HfZrSi2S2 (P4mm)

The starting structure is that of ZrSiS (P4/nmm), with 1/2 of the Zr replaced by Hf in one ordered arrangement.

GPAW relaxed the cell in PBEsol, with GPAW's PBE PAW data sets, plane waves to 550 eV, Gaussian smearing of 0.1 eV. A copy was also relaxed with the machine-learned potential PET-MAD-S 1.6.

Computing times, on virtual CPUs of a shared server
Method | k-points | One run
PBEsol (GPAW) | 11×11×5 | 2.4 min on 2 CPUs
r2SCAN (GPAW) | 11×11×5 | 3 min on 4 CPUs
PET-MAD-S 1.6 | n/a | under 1 s on 1 CPU
One run is the wall time to compute the 6-atom cell from scratch, at fixed geometry with those k-points, plus any analysis of its bands, orbitals and charges, which differs between methods.

The formation energy's elemental references include the S8 molecule.

The crystal is tetragonal, P4mm (No. 99), with a = 3.512 Å, c = 7.976 Å. Its sites are Si 2c (0, 1/2, 0.999); S 1b (1/2, 1/2, 0.381), 1a (0, 0, 0.621); Zr 1a (0, 0, 0.271); Hf 1b (1/2, 1/2, 0.729).

Property | Method and value
Formation energy (eV/atom) | PBEsol gives −1.312, PET-MAD-S 1.6 gives −1.328
Volume per atom (Å³) | PBEsol gives 16.40, PET-MAD-S 1.6 gives 16.82
Bulk modulus (GPa) | PET-MAD-S 1.6 gives 129

It has no band gap in PBEsol.

At 0 K, PET-MAD-S 1.6 finds no imaginary vibration in a supercell of 24 atoms.